Relaxed structures: Mn23C6

In Mn23C6, one Mn atom in 23 (3-fold site) was replaced by Fe or Co. All runs used one cell of 29 atoms, in which the atoms and the lattice relaxed.

Fe substituting for Mn (3-fold site) in Mn23C6 (Fm-3m), 1 in 23, spin-polarized, relaxed in PBEsol (doubtful):
{"group": "R3m", "cell": {"a": 7.239, "c": 17.709}, "sites": [["C", "9b", 0.035, 0.5175, 0.2415], ["C", "9b", 0.1844, 0.3688, 0.092], ["Fe", "3a", 0, 0, 0.3812], ["Mn", "3a", 0, 0, 0.2474], ["Mn", "3a", 0, 0, 0.6179], ["Mn", "3a", 0, 0, 0.7502], ["Mn", "3a", 0, 0, 0.9999], ["Mn", "9b", 0.0199, 0.51, 0.1276], ["Mn", "9b", 0.11, 0.555, 0.5549], ["Mn", "9b", 0.1747, 0.3493, 0.2066], ["Mn", "9b", 0.2218, 0.4437, 0.7785], ["Mn", "18c", 0.0005, 0.335, 0.0001]]}

Fe substituting for Mn (3-fold site) in Mn23C6 (Fm-3m), 1 in 23, spin-polarized, relaxed in r2SCAN (doubtful):
{"group": "R3m", "cell": {"a": 7.441, "c": 18.195}, "sites": [["C", "9b", 0.0305, 0.5152, 0.2408], ["C", "9b", 0.1846, 0.3692, 0.0927], ["Fe", "3a", 0, 0, 0.3856], ["Mn", "3a", 0, 0, 0.2499], ["Mn", "3a", 0, 0, 0.6168], ["Mn", "3a", 0, 0, 0.7506], ["Mn", "3a", 0, 0, 0.9993], ["Mn", "9b", 0.0261, 0.513, 0.1281], ["Mn", "9b", 0.1095, 0.5548, 0.5535], ["Mn", "9b", 0.1791, 0.3581, 0.2064], ["Mn", "9b", 0.2166, 0.4333, 0.7808], ["Mn", "18c", 0.0036, 0.3433, 0.9985]]}

Co substituting for Mn (3-fold site) in Mn23C6 (Fm-3m), 1 in 23, spin-polarized, relaxed in PBEsol (doubtful):
{"group": "R3m", "cell": {"a": 7.242, "c": 17.655}, "sites": [["C", "9b", 0.035, 0.5175, 0.2416], ["C", "9b", 0.1847, 0.3694, 0.0921], ["Co", "3a", 0, 0, 0.3795], ["Mn", "3a", 0, 0, 0.0004], ["Mn", "3a", 0, 0, 0.2445], ["Mn", "3a", 0, 0, 0.6178], ["Mn", "3a", 0, 0, 0.7504], ["Mn", "9b", 0.02, 0.51, 0.1274], ["Mn", "9b", 0.1106, 0.5553, 0.5547], ["Mn", "9b", 0.1741, 0.3482, 0.207], ["Mn", "9b", 0.2218, 0.4437, 0.7789], ["Mn", "18c", 0.0006, 0.3347, 0.0004]]}

Co substituting for Mn (3-fold site) in Mn23C6 (Fm-3m), 1 in 23, spin-polarized, relaxed in r2SCAN (doubtful):
{"group": "R3m", "cell": {"a": 7.425, "c": 18.236}, "sites": [["C", "9b", 0.0405, 0.5203, 0.2408], ["C", "9b", 0.182, 0.3641, 0.0919], ["Co", "3a", 0, 0, 0.614], ["Mn", "3a", 0, 0, 0.002], ["Mn", "3a", 0, 0, 0.2504], ["Mn", "3a", 0, 0, 0.3827], ["Mn", "3a", 0, 0, 0.7496], ["Mn", "9b", 0.0253, 0.5127, 0.1268], ["Mn", "9b", 0.1003, 0.5502, 0.5529], ["Mn", "9b", 0.1796, 0.3591, 0.2046], ["Mn", "9b", 0.22, 0.44, 0.7803], ["Mn", "18c", 0.0117, 0.3374, 0.3349]]}
